Relaxed structures: VTiSi2

Films of VTiSi2 with (010) faces were cut to different thicknesses. Each has the bulk's composition, and bare surfaces. Indices refer to the conventional cell of the ordered crystal (Cmmm). The in-plane lattice was held at the bulk's, and all atoms relaxed.

VTiSi2 (Cmmm), relaxed in PBEsol (VASP):
{"group": "Cmmm", "cell": {"a": 3.436, "b": 4.195, "c": 7.424}, "sites": [["Si", "4k", 0, 0, 0.2405], ["Ti", "2c", 0, 0.5, 0.5], ["V", "2b", 0, 0.5, 0]]}

The (010) surface of VTiSi2 (Cmmm), 4.2 Å film, relaxed in PBEsol (VASP):
8
Lattice="3.436 0 0 0 7.4239 0 0 0 15.0955" pbc="T T F"
Ti 1.718 3.712 6.503
V 1.718 0 6.612
Si 0 1.813 6.597
Si 0 5.611 6.597
V 0 0 8.484
Si 1.718 1.813 8.498
Si 1.718 5.611 8.498
Ti 0 3.712 8.593

The (010) surface of VTiSi2 (Cmmm), 6.3 Å film, spin-polarized, relaxed in PBEsol (VASP):
12
Lattice="3.436 0 0 0 7.4239 0 0 0 17.1911" pbc="T T F"
Ti 1.718 3.712 6.466
V 1.718 0 6.622
Si 0 1.8 6.614
Si 0 5.624 6.614
V 0 0 8.596
Si 1.718 1.815 8.596
Ti 0 3.712 8.596
Si 1.718 5.609 8.596
V 1.718 0 10.569
Si 0 1.8 10.577
Si 0 5.624 10.577
Ti 1.718 3.712 10.725

The (010) surface of VTiSi2 (Cmmm), 8.4 Å film, relaxed in PBEsol (VASP):
16
Lattice="3.436 0 0 0 7.4239 0 0 0 19.2866" pbc="T T F"
Ti 1.718 3.712 6.407
V 1.718 0 6.577
Si 0 1.798 6.589
Si 0 5.626 6.589
V 0 0 8.497
Ti 0 3.712 8.534
Si 1.718 1.797 8.649
Si 1.718 5.627 8.649
Si 0 1.797 10.638
Si 0 5.627 10.638
V 1.718 0 10.79
Ti 1.718 3.712 10.752
V 0 0 12.71
Si 1.718 1.798 12.697
Si 1.718 5.626 12.697
Ti 0 3.712 12.88
